Relaxed structures: BaSrMg4

One point defect at a time was put into BaSrMg4: Mg vacancy; Sr interstitial; H interstitial. The perfect cell has 24 atoms. Its lattice was held, and the atoms relaxed.

A neutral Mg vacancy in BaSrMg4 (F-43m), 24-atom cell, relaxed in r2SCAN:
{"group": "R3m", "cell": {"a": 13.056, "c": 15.991}, "sites": [["Ba", "3a", 0, 0, 0.9984], ["Ba", "9b", 0.003, 0.5015, 0.0001], ["Mg", "9b", 0.001, 0.5005, 0.3752], ["Mg", "9b", 0.0828, 0.1657, 0.5456], ["Mg", "9b", 0.1671, 0.0836, 0.2035], ["Mg", "18c", 0.0007, 0.2524, 0.8749], ["Sr", "3a", 0, 0, 0.7516], ["Sr", "9b", 0.0019, 0.5009, 0.7507]]}

A neutral Mg vacancy in BaSrMg4 (F-43m), 24-atom cell, relaxed in PBEsol:
{"group": "R3m", "cell": {"a": 12.891, "c": 15.788}, "sites": [["Ba", "3a", 0, 0, 0.999], ["Ba", "9b", 0.0008, 0.5004, 0.9997], ["Mg", "9b", 0.0008, 0.5004, 0.3752], ["Mg", "9b", 0.0827, 0.1655, 0.5433], ["Mg", "9b", 0.1662, 0.0831, 0.206], ["Mg", "18c", 0.0006, 0.2517, 0.875], ["Sr", "3a", 0, 0, 0.7512], ["Sr", "9b", 0.0017, 0.5008, 0.7508]]}

A neutral Sr interstitial in BaSrMg4 (F-43m), 24-atom cell, relaxed in r2SCAN:
{"group": "Cmm2", "cell": {"a": 13.056, "b": 13.056, "c": 9.232}, "sites": [["Ba", "2a", 0, 0, 0.0133], ["Ba", "2b", 0, 0.5, 0.8512], ["Ba", "4c", 0.25, 0.25, 0.5171], ["Mg", "4d", 0.1191, 0, 0.3889], ["Mg", "4d", 0.1547, 0.5, 0.445], ["Mg", "4e", 0, 0.1227, 0.6441], ["Mg", "4e", 0, 0.3519, 0.5748], ["Mg", "8f", 0.1249, 0.2543, 0.8904], ["Mg", "8f", 0.2408, 0.3768, 0.1419], ["Sr", "2b", 0, 0.5, 0.1861], ["Sr", "4d", 0.2319, 0, 0.7813], ["Sr", "4e", 0, 0.2281, 0.2466]]}

A neutral Sr interstitial in BaSrMg4 (F-43m), 24-atom cell, relaxed in PBEsol:
{"group": "Cmm2", "cell": {"a": 12.891, "b": 12.891, "c": 9.115}, "sites": [["Ba", "2a", 0, 0, 0.0135], ["Ba", "2b", 0, 0.5, 0.8508], ["Ba", "4c", 0.25, 0.25, 0.5166], ["Mg", "4d", 0.1197, 0, 0.3872], ["Mg", "4d", 0.1537, 0.5, 0.4477], ["Mg", "4e", 0, 0.1211, 0.644], ["Mg", "4e", 0, 0.3491, 0.5764], ["Mg", "8f", 0.1245, 0.2545, 0.8893], ["Mg", "8f", 0.2411, 0.3767, 0.142], ["Sr", "2b", 0, 0.5, 0.1851], ["Sr", "4d", 0.2319, 0, 0.7822], ["Sr", "4e", 0, 0.2281, 0.2462]]}

A neutral H interstitial in BaSrMg4 (F-43m), 24-atom cell, relaxed in r2SCAN:
25
Lattice="-9.2322 0 0 0 0 -9.2322 0 -9.2322 0" pbc="T T T"
Ba -0.055 -0.055 -9.227
H -1.964 -1.964 -9.093
Mg -5.752 -8.072 -8.119
Mg -8.072 -5.752 -8.119
Mg -1.121 -3.45 -8.078
Mg -3.45 -1.121 -8.078
Sr -2.289 -6.886 -6.946
Sr -6.886 -2.289 -6.946
Mg -8.062 -8.062 -5.795
Mg -5.758 -5.758 -5.786
Mg -3.453 -3.453 -5.776
Mg -1.117 -1.117 -5.72
Ba -4.57 -9.229 -4.647
Ba -9.229 -4.57 -4.647
Mg -1.14 -8.06 -3.468
Mg -3.447 -5.737 -3.487
Mg -5.737 -3.447 -3.487
Mg -8.06 -1.14 -3.468
Sr -6.922 -6.922 -2.337
Sr -2.295 -2.295 -2.272
Mg -3.481 -8.037 -1.183
Mg -1.135 -5.77 -1.169
Mg -8.037 -3.481 -1.183
Mg -5.77 -1.135 -1.169
Ba -4.62 -4.62 -0.013

A neutral H interstitial in BaSrMg4 (F-43m), 24-atom cell, relaxed in PBEsol:
25
Lattice="-9.1153 0 0 0 0 -9.1153 0 -9.1153 0" pbc="T T T"
H -1.903 -1.903 -8.989
Mg -5.683 -7.965 -8.009
Mg -7.965 -5.683 -8.009
Mg -1.1 -3.42 -7.965
Mg -3.42 -1.1 -7.965
Sr -2.26 -6.8 -6.856
Sr -6.8 -2.26 -6.856
Mg -7.961 -7.961 -5.72
Mg -5.686 -5.686 -5.713
Mg -3.406 -3.406 -5.709
Mg -1.112 -1.112 -5.662
Ba -4.518 -9.109 -4.586
Ba -9.109 -4.518 -4.586
Mg -1.128 -7.958 -3.426
Mg -3.404 -5.67 -3.443
Mg -5.67 -3.404 -3.443
Mg -7.958 -1.128 -3.426
Sr -6.835 -6.835 -2.307
Sr -2.269 -2.269 -2.247
Mg -3.432 -7.942 -1.167
Mg -1.126 -5.695 -1.154
Mg -7.942 -3.432 -1.167
Mg -5.695 -1.126 -1.154
Ba -4.566 -4.566 -0.015
Ba -0.049 -0.049 -0.001
